Tetragonal PbMnSe2 from first principles

This crystal was built from CaMnO2 (Fd-3m) by replacing O by Se, then replacing Ca by Pb.

PBE: plane-wave DFT, gave the structure
HSE06: hybrid DFT, at the PBE geometry
SevenNet-0: machine-learned potential, relaxed for itself

Computing times, on virtual CPUs of a shared Intel Xeon (Granite Rapids) server
Method | k-points | One run
PBE | 4×4×4 | 2.6 min on 2 CPUs
r2SCAN+rVV10 | 4×4×4 | 2.9 min on 4 CPUs
HSE06 | 2×2×2 | 9.4 min on 2 CPUs
SevenNet-0 | n/a | under 1 s on 1 CPU
One run is the wall time to compute the 16-atom cell from scratch, at fixed geometry with those k-points, plus any analysis of its bands, orbitals and charges, which differs between methods.

The relaxed crystal lies within 0.1 Å of the higher symmetry Fd-3m. In a test of crystals so near a higher symmetry, about one in twenty had stopped over 1 meV per atom short of its minimum. The HSE06 k-mesh misses a band edge, which was reached by a step of 0.35 eV along the PBE bands. Spin-orbit coupling is left out of the properties listed below, though the crystal holds Pb. The formation energy's elemental references include antiferromagnetic fcc Mn. Bulk PbMnSe2 was computed with one antiparallel order, which can lower its symmetry. At its relaxed geometry under PBE, the parallel order ends about 35 meV per magnetic atom higher, and no other order was tried.

The crystal is tetragonal (I41/amd). Its primitive cell in POSCAR format:
PbMnSe2
1.0
0 5.8078 5.8078
5.8327 0 5.8078
5.8327 5.8078 0
Se Pb Mn
8 4 4
Direct
0.3898 0.3889 0.3889
0.8324 0.3889 0.3889
0.3889 0.8324 0.3898
0.3889 0.3898 0.8324
0.4176 0.8611 0.8611
0.8602 0.8611 0.8611
0.8611 0.8602 0.4176
0.8611 0.4176 0.8602
0.125 0.125 0.125
0.125 0.125 0.625
0.125 0.625 0.125
0.625 0.125 0.125
0.625 0.625 0.125
0.625 0.125 0.625
0.125 0.625 0.625
0.625 0.625 0.625

Property | Method and value
Band gap (eV) | PBE gives 0.26, HSE06 gives 1.05
Formation energy (eV/atom) | PBE gives −0.438, SevenNet-0 gives −0.465
Volume per atom (Å³) | PBE gives 24.59, SevenNet-0 gives 24.74
Bulk modulus (GPa) | SevenNet-0 gives 67

At 0 K, SevenNet-0 finds no imaginary vibration at the zone centre.